Relaxed structures: K2NaCl3

Biaxial strain was applied to K2NaCl3 in the (001) plane. Positive strain is tensile. The atoms and the rest of the lattice relaxed, so that the only stress is the imposed one.

K2NaCl3 (I4/mmm), relaxed in PBE (GPAW):
{"group": "I4/mmm", "cell": {"a": 4.382, "c": 18.316}, "sites": [["Cl", "2b", 0, 0, 0.5], ["Cl", "4e", 0, 0, 0.1584], ["K", "4e", 0, 0, 0.3343], ["Na", "2a", 0, 0, 0]]}

K2NaCl3 (I4/mmm), -1% biaxial strain in the (001) plane, relaxed in PBE (GPAW):
{"group": "I4/mmm", "cell": {"a": 4.338, "c": 18.385}, "sites": [["Cl", "2b", 0, 0, 0.5], ["Cl", "4e", 0, 0, 0.1585], ["K", "4e", 0, 0, 0.3343], ["Na", "2a", 0, 0, 0]]}

K2NaCl3 (I4/mmm), -2% biaxial strain in the (001) plane, relaxed in PBE (GPAW):
{"group": "I4/mmm", "cell": {"a": 4.294, "c": 18.456}, "sites": [["Cl", "2b", 0, 0, 0.5], ["Cl", "4e", 0, 0, 0.1585], ["K", "4e", 0, 0, 0.3343], ["Na", "2a", 0, 0, 0]]}

K2NaCl3 (I4/mmm), -3% biaxial strain in the (001) plane, relaxed in PBE (GPAW):
{"group": "I4/mmm", "cell": {"a": 4.25, "c": 18.528}, "sites": [["Cl", "2b", 0, 0, 0.5], ["Cl", "4e", 0, 0, 0.1586], ["K", "4e", 0, 0, 0.3343], ["Na", "2a", 0, 0, 0]]}

K2NaCl3 (I4/mmm), -3% biaxial strain in the (001) plane, other dimensions held, relaxed in PBE (GPAW):
{"group": "I4/mmm", "cell": {"a": 4.25, "c": 18.316}, "sites": [["Cl", "2b", 0, 0, 0.5], ["Cl", "4e", 0, 0, 0.1584], ["K", "4e", 0, 0, 0.3339], ["Na", "2a", 0, 0, 0]]}
